Relaxed structures: WV3Si2Ge2

Shear strain was applied to WV3Si2Ge2 between [010] and [100]. The strain is the decrease of the right angle between them, in hundredths of a radian. Indices refer to the conventional cell of the ordered crystal (Pm). Only the atoms relaxed in the strained cells.

WV3Si2Ge2 (Pm), relaxed in optB88-vdW (CP2K):
{"group": "Pm", "cell": {"a": 4.959, "b": 3.09, "c": 7.626, "beta": 90.21}, "sites": [["Ge", "1a", 0.3788, 0, 0.255], ["Ge", "1b", 0.8919, 0.5, 0.7461], ["Si", "1a", 0.3559, 0, 0.7464], ["Si", "1b", 0.8639, 0.5, 0.2525], ["V", "1a", 0.0232, 0, 0.4913], ["V", "1a", 0.0256, 0, 0.0091], ["V", "1b", 0.5274, 0.5, 0.5093], ["W", "1b", 0.5274, 0.5, 0.9904]]}

WV3Si2Ge2 (Pm), +1.5% shear strain between [010] and [100], relaxed in r2SCAN (VASP):
8
Lattice="0.0375 4.8177 -0.0002 3.0633 0.0221 0 -0.0002 -0.0264 -7.6321" pbc="T T T"
W 1.546 2.513 -7.574
Si 0.016 1.71 -5.697
Ge 1.571 4.295 -5.696
V 1.547 2.528 -3.872
V 3.06 0.111 -3.764
Ge 0.02 1.822 -1.946
Si 1.567 4.182 -1.927
V 3.059 0.137 -0.054

WV3Si2Ge2 (Pm), +1.5% shear strain between [010] and [100], relaxed in PBEsol (GPAW):
8
Lattice="0.0364 4.8633 0 2.9778 0.0224 0 -0.0002 -0.027 -7.6985" pbc="T T T"
W 1.503 2.553 -7.654
Si 0.016 1.728 -5.745
Ge 1.527 4.296 -5.747
V 1.503 2.571 -3.89
V 2.975 0.134 -3.81
Ge 0.02 1.805 -1.963
Si 1.523 4.216 -1.944
V 2.974 0.157 -0.042

WV3Si2Ge2 (Pm), +1.5% shear strain between [010] and [100], relaxed in optB88-vdW (CP2K):
8
Lattice="0.0378 4.9595 0.0001 3.0897 0.0228 0 -0.0002 -0.0278 -7.6259" pbc="T T T"
W 1.56 2.6 -7.553
Si 0.017 1.744 -5.692
Ge 1.585 4.413 -5.689
V 1.559 2.613 -3.883
V 3.086 0.125 -3.747
Ge 0.022 1.871 -1.945
Si 1.581 4.289 -1.925
V 3.084 0.15 -0.069

WV3Si2Ge2 (Pm), +3% shear strain between [010] and [100], relaxed in r2SCAN (VASP):
8
Lattice="0.075 4.8177 -0.0002 3.0633 0.0443 0 -0.0004 -0.0264 -7.6321" pbc="T T T"
W 1.56 2.523 -7.576
Si 0.032 1.713 -5.697
Ge 1.61 4.304 -5.697
V 1.562 2.539 -3.869
V 3.058 0.133 -3.766
Ge 0.041 1.819 -1.945
Si 1.603 4.197 -1.927
V 3.055 0.157 -0.051

WV3Si2Ge2 (Pm), +3% shear strain between [010] and [100], relaxed in PBEsol (GPAW):
8
Lattice="0.0729 4.8633 0 2.9778 0.0447 0 -0.0004 -0.027 -7.6985" pbc="T T T"
W 1.518 2.564 -7.656
Si 0.033 1.73 -5.745
Ge 1.565 4.306 -5.747
V 1.517 2.583 -3.889
V 2.971 0.157 -3.811
Ge 0.04 1.803 -1.963
Si 1.558 4.228 -1.944
V 2.97 0.179 -0.04

WV3Si2Ge2 (Pm), +3% shear strain between [010] and [100], relaxed in optB88-vdW (CP2K):
8
Lattice="0.0756 4.9595 0.0001 3.0897 0.0456 0 -0.0004 -0.0278 -7.6259" pbc="T T T"
W 1.575 2.611 -7.555
Si 0.034 1.746 -5.692
Ge 1.625 4.423 -5.689
V 1.573 2.625 -3.882
V 3.082 0.148 -3.748
Ge 0.044 1.869 -1.945
Si 1.616 4.301 -1.926
V 3.08 0.173 -0.067

WV3Si2Ge2 (Pm), +4.5% shear strain between [010] and [100], relaxed in r2SCAN (VASP):
8
Lattice="0.1125 4.8177 -0.0002 3.0633 0.0664 0 -0.0006 -0.0264 -7.6321" pbc="T T T"
W 1.575 2.534 -7.579
Si 0.049 1.716 -5.697
Ge 1.65 4.313 -5.696
V 1.576 2.551 -3.867
V 3.054 0.155 -3.768
Ge 0.062 1.817 -1.945
Si 1.639 4.21 -1.928
V 3.05 0.18 -0.049

WV3Si2Ge2 (Pm), +4.5% shear strain between [010] and [100], relaxed in PBEsol (GPAW):
8
Lattice="0.1093 4.8633 0 2.9778 0.0671 0 -0.0006 -0.027 -7.6985" pbc="T T T"
W 1.532 2.575 -7.657
Si 0.049 1.731 -5.745
Ge 1.603 4.315 -5.746
V 1.531 2.594 -3.888
V 2.967 0.18 -3.812
Ge 0.06 1.801 -1.963
Si 1.593 4.24 -1.945
V 2.965 0.202 -0.039

WV3Si2Ge2 (Pm), +4.5% shear strain between [010] and [100], relaxed in optB88-vdW (CP2K):
8
Lattice="0.1134 4.9595 0.0001 3.0897 0.0684 0 -0.0006 -0.0278 -7.6259" pbc="T T T"
W 1.589 2.622 -7.557
Si 0.051 1.749 -5.691
Ge 1.665 4.433 -5.689
V 1.587 2.636 -3.88
V 3.078 0.17 -3.75
Ge 0.066 1.867 -1.945
Si 1.652 4.314 -1.926
V 3.074 0.196 -0.064
